Crystal record: Sr2Fe2Bi2N (C2/m)

This crystal was modelled from Sr2Fe2As2N (C2/m) by replacing As by Bi.

We optimised the atoms and lattice with plane-wave PBEsol in VASP, keeping the symmetry. We then ran the hybrid HSE06 (our DFT code) on the result. For comparison we relaxed it with the machine-learned potential PET-OMat-S.

Computing times, on virtual CPUs of a shared AMD EPYC server
Method | k-points | One run
PBEsol (VASP) | 10×10×6 | not given
MGGAC (VASP) | 10×10×6 | not given
HSE06 (our DFT code) | 8×8×5 | 78 s on 12 CPUs
PET-OMat-S | n/a | under 1 s on 1 CPU
PBEsol+DMFT (w2dynamics) | 8×8×8 | not given
One run is the wall time to compute the 7-atom cell from scratch, at fixed geometry with those k-points, plus any analysis of its bands, orbitals and charges, which differs between methods. DMFT's k-points and times are for primitive cells, which can have fewer atoms, and one run covers its bands and all the iterations of its loop.

HSE06 tends to make a metal's bands too wide and its moments too large, so a GGA is often nearer to measurement. Bulk Sr2Fe2Bi2N (Sr2Fe2Bi2N) was computed with parallel spins. At its relaxed geometry under PBEsol, one antiparallel start ends about 50 meV per magnetic atom lower, so the moment, gap and stability given are not the ground state's.

The crystal is monoclinic (C2/m). Its primitive cell in JSON:
{"lattice_angstrom": [[5.9363, -2.1184, -0.0697], [5.9363, 2.1184, -0.0697], [-4.3479, 0.0, 6.126]], "species": ["N", "Fe", "Fe", "Bi", "Bi", "Sr", "Sr"], "fractional": [[0.0, 0.0, 0.0], [0.1644, 0.1644, 0.0652], [0.8356, 0.8356, 0.9348], [0.1816, 0.1816, 0.7313], [0.8184, 0.8184, 0.2687], [0.4522, 0.4522, 0.7235], [0.5478, 0.5478, 0.2765]]}

At 0 K, PET-OMat-S finds it unstable, with imaginary vibration in a supercell of 56 atoms (down to 43i cm⁻¹).

Property | PBEsol | HSE06 | PET-OMat-S
Formation energy (eV/atom) | −0.433 | n/a | −0.369
Spin moment per atom (μB) | 0.15 | 1.04 | n/a
Volume per atom (Å³) | 21.83 | n/a | 23.23
Bulk modulus (GPa) | n/a | n/a | 46

It has no band gap in PBEsol, and the states at the Fermi level are mainly Fe d. It has none in HSE06 either. r2SCAN in our DFT code has no result, as it relaxes the crystal to another structure. Dynamical mean-field theory (PBEsol+DMFT in w2dynamics; U = 7.2 eV and J = 0.82 eV on Fe d; a static U of 6 eV on N p) describes the paramagnet at 600 K. Such results depend on U and J, and some true Mott insulators stay metals. The paramagnet is a Fermi liquid. It has a mass enhancement of 2.0 and unscreened d moments of up to 0.9 μB.